Monoclinic HfZrVTe6 from first principles

The starting structure is that of ZrTe2 (P-3m1), with 1/3 of the Zr replaced by Hf and 1/3 of the Zr replaced by V in one ordered arrangement.

The geometry is from PBE+D3(BJ) (VASP, 500 eV cutoff) under symmetry constraints. Single-point runs followed with r2SCAN (VASP).

Computing times, on virtual CPUs of a shared server
Method | k-points | Work | Runs | Total CPU time
PBE+D3(BJ) (VASP) | 8×8×1 or 8×8×4 | 3 cells of 9 to 18 atoms, relaxed | 17 | 25 h
r2SCAN (VASP) | 8×8×1 or 8×8×4 | 3 cells of 9 to 18 atoms, fixed geometry | 3 | 19 h
This crystal was computed as one of a series. A total includes any relaxation, mostly from another method's geometry, and further runs for band edges, spin states, other properties or references, whose cells and meshes can differ.

The density of states is a broadened average over interpolated bands, and can be 20% or more from the value at the Fermi level itself. The spins were started parallel, and another order may lie lower. The k-mesh alone can make changes of about 3% in the density of states, so its trend here is hardly resolved.

data_HfZrVTe6
_symmetry_space_group_name_H-M 'Cm'
_symmetry_Int_Tables_number 8
_cell_length_a 14.611
_cell_length_b 3.785
_cell_length_c 9.268
_cell_angle_alpha 90
_cell_angle_beta 108.16
_cell_angle_gamma 90
loop_
_atom_site_label
_atom_site_fract_x
_atom_site_fract_y
_atom_site_fract_z
V1 0.3351 0 0.6697
Zr1 0.9949 0 0.9932
Te1 0.6951 0 0.6517
Te2 0.9735 0 0.6793
Te3 0.0202 0 0.3169
Te4 0.3185 0 0.3629
Te5 0.3457 0 0.9726
Te6 0.6474 0 0.0173
Hf1 0.6696 0 0.3364

Property | PBE+D3(BJ) | r2SCAN
Formation energy (eV/atom) | −0.636 | n/a
Spin moment per atom (μB) | 0.17 | 0.20
Volume per atom (Å³) | 27.06 | n/a
Density of states at E_F (states/eV per atom) | 0.59 | 0.36

It has no band gap in PBE+D3(BJ), and the states at the Fermi level are mainly V d and Te p.